Crystal record: In3GaNSb3 (Amm2)

In3GaNSb3 was built from In3GaAsSb3 (Amm2; itself made from InSb by substitution) by replacing As by N.

How was it computed?
Structure relaxed by r2SCAN in the program VASP. Relaxed separately: PBEsol (VASP) and the machine-learned potential PET-MAD-S 1.6.

Computing times, on virtual CPUs of a shared Intel Xeon server
Method | k-points | One run
r2SCAN (VASP) | 8×5×5 | 3.9 min on 2 CPUs
PBEsol (VASP) | 8×5×5 | 4 min on 1 CPU
rSCAN (VASP) | 8×5×5 | 13 min on 1 CPU
PET-MAD-S 1.6 | n/a | under 1 s on 1 CPU
One run is the wall time to compute the 8-atom cell from scratch, at fixed geometry with those k-points, plus any analysis of its bands, orbitals and charges, which differs between methods.

The density of states is a broadened average over interpolated bands, and can be 20% or more from the value at the Fermi level itself.

What does the calculation predict?
Method | Formation energy (eV/atom) | Volume per atom (Å³) | Bulk modulus (GPa) | Density of states at E_F (states/eV per atom)
r2SCAN | −0.020 | 27.93 | n/a | 0.20
PBEsol | 0.093 | 27.47 | n/a | 0.26
PET-MAD-S 1.6 | −0.030 | 27.77 | 54 | n/a

It has no band gap in r2SCAN.

What is known of its stability?
At 0 K, PET-MAD-S 1.6 finds no imaginary vibration in a supercell of 16 atoms.

Where are the atoms?
{"space_group": "Amm2 (No. 38)", "abc_angstrom": [4.221, 8.635, 12.263], "angles": [90, 90, 90], "sites": [["Ga", "2a", 0, 0, 0.5058], ["N", "2b", 0.5, 0, 0.8722], ["In", "2a", 0, 0, 0.9625], ["In", "4e", 0.5, 0.2891, 0.2693], ["Sb", "4d", 0, 0.2509, 0.1201], ["Sb", "2b", 0.5, 0, 0.3806]]}